Relaxed structures: SnSi5C6

In SnSi5C6, a fraction x of the Si atoms was replaced by Ge. Every composition used one cell of 12 atoms with 5 of these sites, and the atoms and the lattice relaxed.

SnSi4GeC6 (Cm), relaxed in PBEsol (GPAW):
{"group": "Cm", "cell": {"a": 16.598, "b": 3.19, "c": 5.536, "beta": 109.48}, "sites": [["C", "2a", 0.004, 0.5, 0.4771], ["C", "2a", 0.0045, 0, 0.0309], ["C", "2a", 0.1667, 0.5, 0.0074], ["C", "2a", 0.1702, 0, 0.4959], ["C", "2a", 0.3215, 0.5, 0.4879], ["C", "2a", 0.3335, 0, 0.9989], ["Ge", "2a", 0.1276, 0.5, 0.6228], ["Si", "2a", 0.1269, 0, 0.1321], ["Si", "2a", 0.2889, 0, 0.6226], ["Si", "2a", 0.2897, 0.5, 0.1215], ["Si", "2a", 0.4595, 0, 0.1269], ["Sn", "2a", 0.4569, 0.5, 0.6261]]}

SnSi2Ge3C6 (Cm), relaxed in PBEsol (GPAW):
{"group": "Cm", "cell": {"a": 16.86, "b": 3.241, "c": 5.619, "beta": 109.43}, "sites": [["C", "2a", 0.005, 0.5, 0.5224], ["C", "2a", 0.0079, 0, 0.9905], ["C", "2a", 0.1628, 0.5, 0.3213], ["C", "2a", 0.1701, 0, 0.8452], ["C", "2a", 0.3232, 0.5, 0.1458], ["C", "2a", 0.3319, 0, 0.6764], ["Ge", "2a", 0.1275, 0.5, 0.6323], ["Ge", "2a", 0.2888, 0.5, 0.457], ["Ge", "2a", 0.4601, 0, 0.795], ["Si", "2a", 0.1266, 0, 0.122], ["Si", "2a", 0.2883, 0, 0.9545], ["Sn", "2a", 0.4577, 0.5, 0.2876]]}

SnSiGe4C6 (Cm), relaxed in PBEsol (GPAW):
{"group": "Cm", "cell": {"a": 17.0, "b": 3.267, "c": 5.665, "beta": 109.44}, "sites": [["C", "2a", 0.0051, 0.5, 0.522], ["C", "2a", 0.0073, 0, 0.9908], ["C", "2a", 0.1629, 0.5, 0.3213], ["C", "2a", 0.1659, 0, 0.8414], ["C", "2a", 0.3262, 0.5, 0.1591], ["C", "2a", 0.3335, 0, 0.6676], ["Ge", "2a", 0.1263, 0.5, 0.6304], ["Ge", "2a", 0.2886, 0, 0.9548], ["Ge", "2a", 0.2891, 0.5, 0.4565], ["Ge", "2a", 0.4607, 0, 0.794], ["Si", "2a", 0.1257, 0, 0.1219], ["Sn", "2a", 0.4588, 0.5, 0.2903]]}

SnGe5C6 (Cm), relaxed in PBEsol (GPAW):
{"group": "Cm", "cell": {"a": 17.115, "b": 3.291, "c": 5.709, "beta": 109.43}, "sites": [["C", "2a", 0.0028, 0, 0.9867], ["C", "2a", 0.0054, 0.5, 0.5224], ["C", "2a", 0.1656, 0.5, 0.3341], ["C", "2a", 0.1673, 0, 0.8321], ["C", "2a", 0.3256, 0.5, 0.1594], ["C", "2a", 0.3338, 0, 0.6668], ["Ge", "2a", 0.1262, 0, 0.123], ["Ge", "2a", 0.1265, 0.5, 0.6296], ["Ge", "2a", 0.2893, 0, 0.954], ["Ge", "2a", 0.2899, 0.5, 0.4586], ["Ge", "2a", 0.4595, 0, 0.7915], ["Sn", "2a", 0.4582, 0.5, 0.2918]]}
